Relaxed structures from a DFT study of As on O's site in Nb2O5 (C2/c)

They can include metastable forms and reference structures, such as a clean host or a free molecule. Learned potentials proposed many of the starting structures, and made any amorphous part.

A periodic cell (AsNb20O49, charge +5), relaxed in r2SCAN:
70
Lattice="6.3972 -7.3394 0.0298 -7.8231 -2.4465 5.3619 -4.9713 -7.3394 -5.4214" pbc="T T T"
Nb -0.635 -13.494 -4.081
Nb -3.502 -10.992 -4.074
Nb -3.523 -6.068 -4.118
O -5.286 -6.888 -4.027
O -1.709 -15.03 -3.437
O -1.726 -10.114 -3.41
O -4.326 -9.495 -3
O 2.122 -11.914 -2.896
O -0.7 -12.502 -2.542
O -7.008 -9.952 -2.546
O -0.722 -7.605 -2.513
O -3.226 -11.859 -2.057
O 3.151 -9.308 -2.09
O -3.218 -6.939 -2.096
Nb -4.227 -13.408 -1.468
Nb -4.09 -8.506 -1.494
O -6.039 -12.647 -1.37
Nb -1.374 -11.003 -1.386
Nb 2.287 -10.837 -1.449
Nb -7.796 -8.476 -1.389
Nb -1.418 -6.073 -1.361
O 0.351 -5.355 -1.329
O 0.435 -10.389 -1.248
O -5.942 -7.785 -1.075
Nb 2.135 -6.039 -1.149
O -2.457 -14.289 -0.774
O -2.462 -9.424 -0.754
O -8.84 -11.839 -0.74
O 3.962 -6.947 -0.693
O -2.592 -4.574 -0.666
O -4.976 -14.92 -0.278
O 1.479 -7.803 -0.266
O 1.436 -2.705 -0.207
O -5.033 -9.87 -0.04
O -7.896 -14.399 0.053
O -1.582 -2.131 0.105
O -1.441 -11.912 0.188
O -1.398 -7.071 0.154
O -7.667 -9.346 0.262
O -3.967 -12.594 0.581
O -10.269 -10.073 0.623
O -3.874 -7.651 0.567
O 2.425 -5.273 0.662
O -4.13 -3.086 0.747
Nb -5.615 -8.145 1.128
As -4.746 -4.886 1.153
O -6.762 -11.828 1.284
Nb -4.991 -11.179 1.31
Nb -8.528 -11.022 1.306
Nb -2.075 -8.595 1.312
O -6.847 -6.76 1.266
Nb -8.615 -6.062 1.314
O -0.308 -4.465 1.325
Nb -1.965 -3.577 1.324
O -0.329 -9.346 1.384
Nb 1.436 -8.554 1.385
O -3.189 -10.091 2.003
O -9.58 -7.636 1.963
O -3.182 -5.098 2.026
O -5.853 -9.551 2.444
O 0.677 -7.042 2.401
O -5.754 -4.468 2.489
O -2.17 -7.555 2.818
O -8.567 -5.096 2.858
O -4.882 -7.263 2.999
O -4.584 -2.065 3.397
Nb -2.758 -10.827 3.963
Nb -2.792 -6.034 3.961
O -1.022 -10.142 4.147
Nb -5.62 -3.551 4.135

A periodic cell (AsNb20O49, charge +4, atomic moments summing to 0.7 μB), relaxed in r2SCAN:
70
Lattice="6.3972 -7.3394 0.0298 -7.8231 -2.4465 5.3619 -4.9713 -7.3394 -5.4214" pbc="T T T"
Nb -0.619 -13.496 -4.074
Nb -3.538 -10.964 -4.078
Nb -3.514 -6.07 -4.115
O -5.282 -6.899 -4.007
O -1.69 -15.003 -3.402
O -1.742 -10.116 -3.411
O -4.325 -9.492 -2.962
O 2.105 -11.95 -2.818
O -0.706 -7.565 -2.572
O -0.682 -12.493 -2.538
O -6.993 -9.928 -2.54
O -3.24 -11.862 -2.057
O 3.133 -9.316 -2.053
O -3.197 -6.961 -2.088
Nb -4.289 -13.39 -1.484
Nb -4.102 -8.492 -1.457
O -6.107 -12.667 -1.44
Nb -1.384 -11.012 -1.399
Nb 2.26 -10.861 -1.367
Nb -7.773 -8.426 -1.378
Nb -1.404 -6.063 -1.367
O 0.363 -5.296 -1.311
O 0.411 -10.365 -1.236
Nb 2.084 -6.07 -1.063
O -5.924 -7.722 -1.004
O -2.49 -14.285 -0.757
O -8.875 -11.886 -0.776
O -2.466 -9.454 -0.753
O 3.964 -6.965 -0.653
O -2.559 -4.593 -0.661
O -5.004 -14.89 -0.255
O 1.456 -7.739 -0.245
O 1.415 -2.701 -0.227
O -7.87 -14.411 0.051
O -5.039 -9.755 0.069
O -7.793 -9.455 0.142
O -1.3 -7.112 0.107
O -1.452 -2.152 0.113
O -1.405 -11.96 0.172
O -3.718 -7.611 0.536
O -4.01 -12.533 0.568
O -10.32 -10.093 0.586
O 2.444 -5.238 0.688
O -3.948 -2.867 0.695
As -4.808 -5.194 1.098
O -6.765 -11.783 1.289
Nb -8.555 -11.02 1.272
Nb -2.024 -8.617 1.3
Nb -5.454 -8.001 1.266
Nb -8.656 -6.053 1.282
O -0.324 -4.452 1.33
Nb -2.013 -3.571 1.346
Nb -4.999 -11.134 1.371
O -0.277 -9.389 1.353
Nb 1.474 -8.615 1.399
O -6.996 -6.948 1.351
O -3.187 -10.06 2.014
O -9.63 -7.631 1.97
O -3.223 -5.119 1.96
O 0.695 -7.053 2.42
O -5.736 -4.466 2.389
O -5.829 -9.473 2.497
O -2.086 -7.577 2.797
O -8.598 -5.085 2.825
O -4.74 -7.247 3.098
O -4.587 -2.061 3.365
Nb -2.869 -6.097 3.925
Nb -2.759 -10.843 3.993
O -1.013 -10.151 4.09
Nb -5.618 -3.578 4.052

A periodic cell (AsNb20O49, charge -1), relaxed in r2SCAN:
70
Lattice="6.3972 -7.3394 0.0298 -7.8231 -2.4465 5.3619 -4.9713 -7.3394 -5.4214" pbc="T T T"
O -5.388 -6.905 -4.172
Nb -3.636 -6.19 -4.213
Nb -3.56 -11.041 -4.11
Nb -0.769 -13.486 -4.039
O -1.765 -15.034 -3.411
O -1.781 -10.088 -3.394
O -4.415 -9.632 -3.037
O 2.155 -11.885 -2.929
O -0.687 -12.49 -2.522
O -7.127 -10.077 -2.521
O -0.687 -7.528 -2.448
O -3.214 -11.842 -2.053
O 3.186 -9.418 -1.929
As -3.32 -6.891 -1.865
O -6.037 -12.614 -1.45
O 0.566 -5.199 -1.483
Nb -4.265 -13.381 -1.428
Nb -4.472 -8.844 -1.361
Nb -7.921 -8.509 -1.379
O -6.151 -7.871 -1.381
Nb 2.238 -6.089 -1.371
Nb -1.431 -10.954 -1.332
Nb 2.136 -10.989 -1.338
O 0.372 -10.23 -1.318
Nb -1.201 -5.931 -1.106
O -2.457 -14.268 -0.729
O -8.832 -11.856 -0.745
O 3.995 -6.978 -0.682
O -2.376 -4.413 -0.684
O -2.503 -9.504 -0.638
O -4.963 -14.83 -0.286
O -4.869 -5.239 -0.263
O 1.406 -7.592 -0.217
O 1.453 -2.747 -0.242
O -5.014 -10.21 -0.08
O -7.799 -14.377 0.151
O -1.387 -11.966 0.169
O -7.871 -9.496 0.172
O -1.399 -2.121 0.239
O -1.345 -7.045 0.312
O -10.361 -10.148 0.599
O -3.921 -12.605 0.68
O 2.48 -5.26 0.688
O -3.944 -2.801 0.684
O -3.985 -7.784 0.755
O -6.731 -6.888 1.249
O -0.366 -4.517 1.17
O -0.371 -9.344 1.329
Nb 1.387 -8.605 1.311
Nb -8.544 -6.184 1.33
Nb -4.962 -6.205 1.323
O -6.821 -11.804 1.376
Nb -8.573 -10.965 1.385
Nb -2.2 -8.645 1.368
Nb -2.14 -3.7 1.356
Nb -5.007 -11.206 1.466
O -9.529 -7.673 1.895
O -3.151 -5.248 1.975
O -3.148 -10.188 2.056
O -5.686 -4.637 2.44
O -5.665 -9.539 2.478
O 0.72 -7.04 2.462
O -2.124 -7.633 2.891
O -8.513 -5.171 2.877
O -4.596 -6.96 3.342
O -4.689 -2.087 3.318
Nb -2.831 -6.059 4.041
Nb -5.64 -3.667 3.978
Nb -2.778 -10.977 4.068
O -1.011 -10.216 4.071

A periodic cell (AsNb20O49, charge +1), relaxed in r2SCAN:
70
Lattice="6.3972 -7.3394 0.0298 -7.8231 -2.4465 5.3619 -4.9713 -7.3394 -5.4214" pbc="T T T"
Nb -3.526 -11.041 -4.155
O -5.338 -6.826 -4.161
Nb -3.564 -6.101 -4.202
Nb -0.729 -13.493 -4.048
O -1.73 -15.042 -3.412
O -1.762 -10.111 -3.425
O -4.31 -9.527 -3.064
O 2.195 -11.767 -2.949
O -0.706 -12.489 -2.51
O -7.075 -10.07 -2.507
O -0.92 -7.556 -2.424
O -3.251 -11.806 -2.043
O 3.185 -9.371 -1.899
As -3.621 -6.677 -1.642
O 0.548 -5.212 -1.46
Nb -4.245 -13.379 -1.441
O -6.033 -12.618 -1.441
Nb -1.416 -10.973 -1.359
Nb -7.867 -8.505 -1.377
Nb 2.219 -6.122 -1.35
Nb 2.197 -10.946 -1.318
Nb -4.464 -9.011 -1.32
O -6.071 -7.894 -1.337
O 0.394 -10.3 -1.238
Nb -1.213 -5.98 -1.144
O -2.472 -14.286 -0.725
O -8.846 -11.843 -0.741
O -2.526 -9.436 -0.719
O 4.012 -6.949 -0.681
O -2.332 -4.424 -0.692
O -4.641 -5.577 -0.544
O -5.058 -14.816 -0.293
O 1.454 -2.752 -0.29
O 1.417 -7.617 -0.209
O -5.155 -10.261 -0.068
O -7.831 -14.352 0.149
O -1.445 -11.935 0.171
O -7.882 -9.486 0.182
O -1.403 -2.112 0.23
O -1.376 -7.037 0.317
O -10.392 -10.109 0.616
O -3.934 -12.61 0.688
O 2.477 -5.262 0.691
O -3.951 -2.854 0.688
O -4.016 -7.831 0.793
O -6.712 -6.821 1.219
O -0.336 -4.471 1.246
O -0.357 -9.336 1.333
Nb 1.409 -8.619 1.336
Nb -8.557 -6.165 1.333
O -6.864 -11.785 1.447
Nb -8.617 -10.962 1.362
Nb -2.18 -8.653 1.379
Nb -4.927 -6.258 1.394
Nb -2.11 -3.688 1.362
Nb -5.038 -11.251 1.506
O -9.537 -7.69 1.925
O -3.166 -10.193 2.027
O -3.146 -5.247 1.954
O -5.659 -4.566 2.328
O -5.693 -9.548 2.491
O 0.731 -7.043 2.461
O -2.139 -7.642 2.899
O -8.529 -5.167 2.869
O -4.626 -6.948 3.305
O -4.653 -2.085 3.331
Nb -5.618 -3.683 3.932
O -0.987 -10.218 4.045
Nb -2.811 -6.055 4.035
Nb -2.75 -10.941 4.072

A periodic cell (AsNb20O49, charge +3), relaxed in r2SCAN:
70
Lattice="6.3972 -7.3394 0.0298 -7.8231 -2.4465 5.3619 -4.9713 -7.3394 -5.4214" pbc="T T T"
Nb -3.44 -11.04 -4.203
Nb -0.649 -13.493 -3.997
O -5.26 -6.837 -4.028
O -1.701 -10.131 -3.456
O -1.751 -15.03 -3.433
O -4.112 -9.348 -3.263
O 2.18 -12.034 -2.832
O -0.765 -12.485 -2.469
O -7.073 -10.053 -2.546
O -0.823 -7.569 -2.513
O -3.324 -11.69 -2.032
O 3.185 -9.448 -1.954
Nb -5.266 -9.518 -1.861
O -6.225 -7.86 -1.535
Nb -4.29 -13.299 -1.446
O -6.06 -12.556 -1.386
Nb -1.443 -10.924 -1.364
Nb -8.058 -8.41 -1.369
Nb 2.117 -11.014 -1.313
O 0.372 -10.257 -1.347
Nb 2.262 -6.091 -1.343
Nb -1.216 -6.033 -1.286
O 0.5 -5.252 -1.293
As -3.46 -7.83 -1.128
O -2.54 -14.2 -0.675
O -8.84 -11.83 -0.73
O -2.324 -9.233 -0.699
O -2.394 -4.549 -0.689
O 4.002 -6.96 -0.643
O -5.065 -14.905 -0.359
O 1.474 -2.79 -0.352
O 1.435 -7.628 -0.266
O -4.876 -10.226 -0.161
O -4.92 -5.25 -0.234
O -7.827 -9.472 0.12
O -7.812 -14.368 0.195
O -1.514 -11.875 0.186
O -1.401 -2.15 0.231
O -1.287 -6.996 0.261
O -10.344 -10.079 0.594
O -3.995 -12.637 0.725
O -3.813 -7.633 0.67
O 2.512 -5.274 0.705
O -3.932 -2.818 0.651
Nb -11.332 -8.481 1.137
Nb -2.167 -3.809 1.237
Nb -8.538 -10.999 1.28
Nb 1.471 -8.567 1.289
O -6.785 -6.874 1.263
Nb -8.57 -6.121 1.342
O -6.751 -11.727 1.377
O -0.296 -9.335 1.39
Nb -5.033 -6.131 1.374
O -0.337 -4.332 1.433
Nb -4.946 -11.126 1.5
Nb -2.05 -8.614 1.46
O -3.131 -10.122 2.047
O -9.586 -7.711 1.997
O -3.151 -5.238 2.012
O -5.685 -4.571 2.408
O -5.662 -9.463 2.457
O 0.752 -6.978 2.477
O -2.062 -7.576 2.946
O -8.513 -5.162 2.881
O -4.6 -6.957 3.325
O -4.667 -2.07 3.312
Nb -5.68 -3.626 3.994
Nb -2.805 -10.971 4.093
O -1.037 -10.211 4.072
Nb -2.839 -6.056 4.076

A periodic cell (AsNb20O49, atomic moments summing to 0.7 μB), relaxed in r2SCAN:
70
Lattice="6.3972 -7.3394 0.0298 -7.8231 -2.4465 5.3619 -4.9713 -7.3394 -5.4214" pbc="T T T"
Nb -3.629 -6.158 -4.25
O -5.373 -6.89 -4.166
Nb -3.546 -11.05 -4.134
Nb -0.756 -13.488 -4.038
O -1.749 -15.037 -3.411
O -1.778 -10.078 -3.409
O -4.386 -9.619 -3.019
O 2.16 -11.909 -2.919
O -0.695 -12.481 -2.522
O -7.095 -10.068 -2.505
O -0.776 -7.52 -2.423
O -3.216 -11.825 -2.061
O 3.182 -9.432 -1.919
As -3.344 -6.868 -1.852
Nb -4.261 -13.366 -1.452
O -6.038 -12.612 -1.462
O 0.582 -5.203 -1.472
Nb -7.9 -8.5 -1.379
O -6.105 -7.838 -1.372
Nb 2.257 -6.103 -1.376
Nb -1.43 -10.952 -1.342
Nb 2.133 -11.007 -1.323
O 0.376 -10.239 -1.311
Nb -4.512 -8.924 -1.327
Nb -1.17 -5.923 -1.074
O -2.456 -14.269 -0.742
O -8.834 -11.846 -0.736
O -2.525 -9.472 -0.678
O 4.003 -6.98 -0.681
O -2.371 -4.435 -0.682
O -4.987 -14.819 -0.321
O -4.845 -5.293 -0.296
O 1.414 -7.598 -0.218
O 1.454 -2.737 -0.247
O -5.07 -10.243 -0.069
O -7.801 -14.373 0.149
O -1.413 -11.944 0.168
O -7.871 -9.482 0.175
O -1.4 -2.126 0.237
O -1.342 -7.042 0.333
O -10.367 -10.127 0.608
O -3.935 -12.608 0.675
O 2.484 -5.259 0.687
O -3.943 -2.817 0.684
O -3.996 -7.804 0.752
O -6.731 -6.88 1.248
O -0.36 -4.499 1.173
O -0.367 -9.343 1.326
Nb 1.393 -8.605 1.312
Nb -8.546 -6.181 1.324
Nb -4.956 -6.221 1.326
O -6.838 -11.801 1.404
Nb -8.588 -10.951 1.39
Nb -2.198 -8.653 1.374
Nb -2.142 -3.691 1.367
Nb -5.018 -11.244 1.502
O -9.541 -7.668 1.877
O -3.158 -10.196 2.048
O -3.15 -5.244 1.973
O 0.728 -7.031 2.447
O -5.679 -4.622 2.421
O -5.677 -9.551 2.476
O -2.132 -7.639 2.89
O -8.516 -5.176 2.875
O -4.597 -6.958 3.337
O -4.668 -2.075 3.327
Nb -2.83 -6.055 4.04
Nb -5.625 -3.667 3.964
Nb -2.762 -10.98 4.066
O -1 -10.217 4.074

A periodic cell (AsNb20O49, charge +2, atomic moments summing to 0.7 μB), relaxed in r2SCAN:
70
Lattice="6.3972 -7.3394 0.0298 -7.8231 -2.4465 5.3619 -4.9713 -7.3394 -5.4214" pbc="T T T"
Nb -3.521 -11.061 -4.176
Nb -0.684 -13.504 -4.019
O -5.273 -6.797 -4.043
O -1.724 -15.044 -3.414
O -1.768 -10.115 -3.424
O -4.314 -9.508 -3.122
O 2.221 -11.894 -2.854
O -0.729 -12.478 -2.494
O -7.056 -10.07 -2.501
O -0.915 -7.541 -2.454
O -3.274 -11.794 -2.057
O 3.177 -9.385 -1.917
As -3.685 -6.687 -1.453
Nb -4.229 -13.365 -1.446
O -6.022 -12.639 -1.405
Nb -1.432 -10.941 -1.381
Nb -4.526 -9.042 -1.381
Nb -7.884 -8.511 -1.379
O -6.096 -7.88 -1.362
O 0.571 -5.205 -1.39
Nb 2.187 -10.918 -1.279
O 0.379 -10.29 -1.251
Nb 2.235 -6.162 -1.311
Nb -1.199 -5.931 -1.229
O -2.573 -9.407 -0.766
O -2.492 -14.287 -0.711
O -8.841 -11.85 -0.731
O 4.031 -6.946 -0.663
O -2.336 -4.414 -0.697
O -4.684 -5.543 -0.468
O -5.071 -14.913 -0.36
O 1.457 -2.762 -0.307
O 1.43 -7.642 -0.214
O -5.185 -10.294 -0.122
O -7.806 -14.375 0.159
O -1.497 -11.906 0.164
O -7.876 -9.493 0.178
O -1.405 -7.023 0.218
O -1.411 -2.111 0.223
O -10.384 -10.097 0.625
O -3.982 -12.642 0.696
O -4.016 -7.786 0.736
O 2.502 -5.269 0.702
O -3.963 -2.867 0.686
Nb -11.326 -8.482 1.149
O -6.731 -6.819 1.237
O -0.368 -9.311 1.312
Nb -2.189 -8.626 1.344
Nb -8.551 -6.125 1.31
O -0.337 -4.475 1.264
Nb -8.608 -10.976 1.351
Nb 1.406 -8.618 1.354
Nb -2.103 -3.698 1.369
O -6.844 -11.794 1.475
Nb -5.034 -11.211 1.49
Nb -4.95 -6.251 1.482
O -3.171 -10.171 2.005
O -9.533 -7.685 1.959
O -3.151 -5.24 1.974
O -5.675 -4.548 2.341
O -5.684 -9.525 2.486
O 0.733 -7.033 2.459
O -2.144 -7.616 2.86
O -8.526 -5.157 2.857
O -4.623 -6.964 3.326
O -4.653 -2.085 3.326
Nb -5.627 -3.675 3.96
Nb -2.747 -10.944 4.068
O -0.993 -10.215 4.06
Nb -2.799 -6.061 4.053

A periodic cell (AsNb20O49, charge +5), relaxed in r2SCAN:
70
Lattice="6.3972 -7.3394 0.0298 -7.8231 -2.4465 5.3619 -4.9713 -7.3394 -5.4214" pbc="T T T"
Nb -3.423 -10.936 -4.224
Nb -0.669 -13.444 -4.022
O -5.29 -6.822 -4.041
O -1.682 -15.017 -3.406
O -1.729 -10.122 -3.44
O -4.126 -9.39 -2.999
O 2.195 -12.057 -2.83
O -7.213 -10.171 -2.541
O -0.857 -7.543 -2.536
O -0.8 -12.484 -2.443
O -3.437 -11.659 -1.95
Nb -5.328 -10.29 -1.935
O 3.185 -9.454 -1.923
O -5.942 -8.32 -1.457
Nb -1.113 -5.851 -1.538
Nb -4.206 -13.409 -1.406
O -5.979 -12.429 -1.382
Nb -1.437 -10.907 -1.402
O 0.341 -10.227 -1.352
Nb -7.804 -8.434 -1.414
Nb 2.089 -11.016 -1.33
Nb 2.355 -6.087 -1.312
O 0.539 -5.191 -1.174
As -3.334 -7.776 -0.971
O -2.343 -4.47 -0.755
O -2.45 -14.215 -0.732
O -8.849 -11.83 -0.74
O -2.449 -9.304 -0.661
O 4.016 -6.947 -0.634
O -5.111 -14.901 -0.379
O 1.429 -2.69 -0.342
O 1.431 -7.579 -0.229
O -4.857 -5.263 -0.233
O -4.893 -10.199 -0.08
O -1.757 -7.015 -0.12
O -7.857 -9.495 0.13
O -7.789 -14.332 0.152
O -1.482 -11.823 0.195
O -1.389 -2.101 0.286
O -10.38 -10.078 0.602
O -3.946 -2.816 0.644
O -3.989 -12.649 0.748
O -3.95 -7.758 0.71
O 2.518 -5.213 0.716
Nb -11.378 -8.504 1.121
Nb -2.262 -3.813 1.142
Nb -8.529 -10.967 1.243
O -6.804 -6.878 1.233
O -0.307 -9.241 1.338
Nb 1.48 -8.521 1.319
Nb -8.558 -6.008 1.272
O -6.773 -11.763 1.408
Nb -5.068 -6.129 1.394
Nb -4.988 -11.125 1.539
Nb -2.099 -8.657 1.489
O -0.362 -4.165 1.591
O -9.556 -7.698 1.992
O -3.124 -5.282 1.968
O -3.129 -10.13 2.098
O 0.77 -6.937 2.43
O -5.67 -4.55 2.395
O -5.682 -9.462 2.501
O -2.026 -7.51 2.893
O -8.5 -5.191 2.901
O -4.583 -6.932 3.327
O -4.633 -2.008 3.334
O -1.031 -10.18 4.022
Nb -2.788 -6.001 4.047
Nb -5.638 -3.534 3.952
Nb -2.762 -11.006 4.115

A periodic cell (AsNb20O49, charge +4, atomic moments summing to 0.8 μB), relaxed in r2SCAN:
70
Lattice="6.3972 -7.3394 0.0298 -7.8231 -2.4465 5.3619 -4.9713 -7.3394 -5.4214" pbc="T T T"
Nb -3.489 -11.061 -4.183
O -5.244 -6.841 -4.051
Nb -0.648 -13.509 -4.014
O -1.726 -15.033 -3.414
O -1.745 -10.122 -3.438
O -4.272 -9.463 -3.102
O -0.705 -12.491 -2.482
O -7.056 -10.033 -2.531
O -0.932 -7.527 -2.514
O -4.21 -4.979 -2.541
O -3.248 -11.79 -2.059
O 3.174 -9.428 -2.012
Nb -4.224 -13.332 -1.437
O -6.014 -12.636 -1.389
Nb -1.43 -10.959 -1.399
Nb -4.463 -9.001 -1.376
Nb -7.839 -8.503 -1.396
O -6.043 -7.824 -1.374
O 0.38 -10.241 -1.345
As -3.921 -6.365 -1.259
Nb 2.248 -6.248 -1.262
Nb -1.164 -5.937 -1.323
O 0.566 -5.23 -1.273
Nb 2.168 -10.782 -1.163
O -2.556 -9.378 -0.786
O -2.503 -14.296 -0.719
O -8.832 -11.855 -0.716
O 4.028 -6.981 -0.671
O -2.382 -4.486 -0.673
O -5.08 -14.92 -0.379
O -5.199 -10.33 -0.286
O 1.456 -2.755 -0.308
O 1.436 -7.709 -0.231
O -4.878 -5.342 -0.219
O -1.409 -7.022 0.129
O -7.778 -14.396 0.174
O -1.491 -11.911 0.155
O -7.859 -9.492 0.153
O -1.426 -2.167 0.167
O -10.373 -10.097 0.583
O -4.004 -7.642 0.567
O -4.007 -12.63 0.681
O 2.522 -5.275 0.707
O -3.978 -2.86 0.67
Nb -11.312 -8.507 1.093
Nb -8.553 -11.009 1.312
O -0.381 -9.296 1.309
Nb -2.174 -8.564 1.29
O -6.783 -6.89 1.3
Nb -8.572 -6.126 1.269
O -0.313 -4.452 1.34
Nb -4.987 -11.105 1.419
Nb 1.376 -8.563 1.431
Nb -2.085 -3.747 1.392
O -6.786 -11.767 1.466
Nb -5.043 -6.253 1.643
O -3.194 -10.122 1.944
O -9.601 -7.684 1.981
O -3.163 -5.239 2.026
O -5.682 -9.472 2.448
O 0.703 -7.002 2.443
O -5.706 -4.548 2.36
O -2.166 -7.586 2.823
O -8.533 -5.157 2.817
O -4.643 -2.081 3.319
O -4.634 -6.992 3.389
Nb -2.728 -10.974 4.044
Nb -5.63 -3.65 3.993
O -0.994 -10.208 4.056
Nb -2.781 -6.063 4.072

A periodic cell (AsNb20O49, charge +7), relaxed in r2SCAN:
70
Lattice="6.3972 -7.3394 0.0298 -7.8231 -2.4465 5.3619 -4.9713 -7.3394 -5.4214" pbc="T T T"
Nb -0.745 -13.603 -4.356
Nb -3.49 -11.098 -4.153
Nb -3.404 -6.06 -4.118
O -5.299 -6.758 -3.7
O -1.646 -15.059 -3.377
O -1.682 -10.252 -3.378
O -4.258 -9.527 -3.116
O 2.035 -12.087 -2.605
O -6.995 -10.04 -2.501
O -0.927 -7.659 -2.452
O -0.49 -12.752 -2.306
O -3.157 -11.881 -2.043
O -9.542 -9.42 -1.972
O 3.189 -9.392 -2.046
As -5.308 -6.126 -1.876
O -3.577 -6.972 -1.835
Nb -4.104 -8.907 -1.457
Nb -4.211 -13.374 -1.38
O -5.998 -12.666 -1.363
Nb -1.345 -11.077 -1.376
Nb 2.09 -6.146 -1.404
O 0.402 -10.296 -1.296
Nb -7.788 -8.605 -1.309
O -5.882 -7.713 -1.281
Nb -1.474 -6.119 -1.265
O 0.305 -5.462 -1.247
Nb 2.264 -10.727 -1.127
O -2.421 -14.365 -0.661
O -8.83 -11.89 -0.681
O -2.428 -9.461 -0.651
O 4.017 -7.01 -0.701
O -2.477 -4.55 -0.646
O -4.986 -14.965 -0.259
O -5.054 -5.38 -0.281
O 1.473 -2.805 -0.282
O -5.084 -10.02 -0.232
O 1.512 -7.704 -0.209
O -7.757 -14.411 0.203
O -1.408 -11.98 0.216
O -7.819 -9.533 0.237
O -1.456 -2.203 0.167
O -1.747 -7.139 0.264
O -3.935 -12.608 0.659
O -10.36 -10.16 0.697
O 2.522 -5.331 0.717
O -3.96 -2.892 0.75
Nb -4.926 -11.083 1.311
Nb -8.475 -6.212 1.264
O -6.704 -11.803 1.411
Nb -8.475 -11.127 1.388
Nb 1.538 -8.503 1.436
O -6.705 -6.904 1.385
O -0.301 -4.503 1.354
Nb -2.034 -3.731 1.399
O -0.205 -9.407 1.488
Nb -1.909 -8.719 1.451
Nb -5.099 -5.828 1.678
O -3.148 -10.148 1.981
O -9.631 -7.711 2.05
O -3.184 -5.257 2.025
O -5.723 -9.519 2.433
O 0.738 -7.046 2.498
O -5.837 -4.386 2.46
O -8.494 -5.218 2.842
O -2.152 -7.642 2.918
O -4.701 -6.972 3.283
Nb -2.702 -11.087 3.979
Nb -2.772 -6.086 4.06
O -1.025 -10.188 4.198
Nb -5.626 -3.531 4.223

A periodic cell (AsNb20O49, charge +6, atomic moments summing to 0.9 μB), relaxed in r2SCAN:
70
Lattice="6.3972 -7.3394 0.0298 -7.8231 -2.4465 5.3619 -4.9713 -7.3394 -5.4214" pbc="T T T"
Nb -0.727 -13.576 -4.273
Nb -3.482 -11.133 -4.192
Nb -3.4 -6.069 -4.115
O -5.247 -6.781 -3.67
O -1.678 -15.076 -3.381
O -1.683 -10.261 -3.398
O -4.25 -9.538 -3.119
O 2.06 -12.098 -2.596
O -6.995 -10.037 -2.49
O -0.913 -7.665 -2.458
O -0.464 -12.771 -2.304
O -3.148 -11.895 -2.063
O -9.543 -9.427 -1.964
O 3.188 -9.39 -2.029
As -5.263 -6.135 -1.875
O -3.554 -6.987 -1.818
Nb -4.111 -8.916 -1.466
Nb -4.194 -13.382 -1.383
O -5.988 -12.678 -1.353
Nb -1.346 -11.077 -1.382
Nb 2.112 -6.158 -1.405
O 0.404 -10.306 -1.311
Nb -7.798 -8.596 -1.303
O -5.867 -7.729 -1.275
Nb -1.464 -6.118 -1.27
O 0.301 -5.457 -1.257
Nb 2.269 -10.74 -1.125
O 3.928 -7.005 -0.752
O -2.427 -14.362 -0.655
O -8.821 -11.891 -0.676
O -2.415 -9.478 -0.659
O -2.455 -4.536 -0.648
O -4.987 -14.965 -0.253
O -5.026 -5.383 -0.279
O 1.455 -2.788 -0.301
O -5.059 -10.061 -0.238
O 1.455 -7.722 -0.224
O -7.763 -14.408 0.195
O -1.413 -11.979 0.206
O -7.819 -9.532 0.241
O -1.459 -2.176 0.203
O -1.748 -7.137 0.261
O 2.464 -5.32 0.633
O -3.935 -12.617 0.666
O -10.351 -10.168 0.698
O -3.963 -2.892 0.74
Nb -4.916 -11.079 1.323
Nb -8.494 -6.171 1.316
O -6.697 -11.818 1.42
Nb -8.465 -11.141 1.385
Nb -1.915 -8.715 1.436
Nb 1.54 -8.498 1.423
O -6.721 -6.884 1.386
O -0.308 -4.504 1.356
Nb -2.033 -3.724 1.403
O -0.218 -9.409 1.476
Nb -5.103 -5.837 1.677
O -3.159 -10.131 1.974
O -3.178 -5.242 2.028
O -9.625 -7.708 2.061
O -5.742 -9.519 2.41
O 0.717 -7.054 2.503
O -5.829 -4.393 2.464
O -2.144 -7.641 2.913
O -8.528 -5.155 2.851
O -4.693 -6.981 3.264
Nb -2.738 -10.993 4.049
Nb -2.766 -6.096 4.053
O -1.017 -10.161 4.19
Nb -5.632 -3.535 4.239

A periodic cell (AsNb20O49, charge +5), relaxed in r2SCAN:
70
Lattice="6.3972 -7.3394 0.0298 -7.8231 -2.4465 5.3619 -4.9713 -7.3394 -5.4214" pbc="T T T"
Nb -0.709 -13.611 -4.17
Nb -3.572 -11.131 -4.064
O -5.318 -6.902 -4.053
Nb -3.525 -6.137 -4.074
O -1.745 -15.068 -3.435
O -1.66 -10.197 -3.396
O -4.209 -9.494 -2.912
O 2.167 -11.963 -2.805
O -6.994 -9.998 -2.561
O -0.73 -7.636 -2.461
O -0.555 -12.643 -2.409
O -3.163 -11.85 -2.058
O 3.212 -9.349 -2.092
O -3.243 -6.964 -2.009
Nb -1.489 -10.733 -1.5
Nb -4.172 -13.429 -1.39
Nb 2.288 -10.803 -1.389
Nb -7.931 -8.634 -1.417
Nb -4.267 -8.5 -1.407
O -6.121 -7.526 -1.36
O -5.928 -12.606 -1.267
O 0.372 -10.36 -1.294
Nb -1.438 -6.079 -1.327
O 0.346 -5.338 -1.349
Nb 2.027 -6.266 -1.237
As -6.131 -5.729 -0.914
O -2.433 -14.361 -0.726
O -8.81 -11.859 -0.697
O -2.478 -9.358 -0.662
O 3.971 -6.98 -0.654
O -2.602 -4.591 -0.648
O -5.021 -9.942 -0.252
O -4.94 -14.894 -0.178
O 1.386 -7.769 -0.214
O 1.437 -2.761 -0.176
O -1.189 -12.185 -0.116
O -1.478 -2.212 0.097
O -7.767 -9.472 0.188
O -1.405 -7.029 0.221
O -7.781 -14.381 0.272
O -3.784 -12.476 0.638
O -10.306 -10.126 0.65
O -3.966 -7.583 0.668
O 2.445 -5.309 0.737
O -4.019 -2.905 0.681
O -6.634 -6.73 1.168
O -6.709 -11.729 1.345
Nb -8.493 -10.979 1.312
Nb -4.942 -10.971 1.265
Nb -8.556 -6.144 1.31
O -0.38 -4.458 1.323
Nb -2.151 -3.693 1.34
O -0.413 -9.345 1.374
Nb 1.363 -8.695 1.415
Nb -2.153 -8.508 1.402
Nb -4.861 -6.327 1.836
O -3.16 -10.075 2.002
O -9.524 -7.664 1.984
O -3.169 -5.229 2.08
O -5.666 -4.564 2.444
O -5.668 -9.459 2.468
O 0.712 -7.079 2.504
O -8.448 -5.103 2.797
O -2.175 -7.539 2.949
O -4.649 -2.112 3.371
O -4.697 -7.011 3.553
Nb -2.748 -10.936 4
O -1.011 -10.184 4.114
Nb -5.686 -3.727 4.085
Nb -2.688 -6.018 4.196
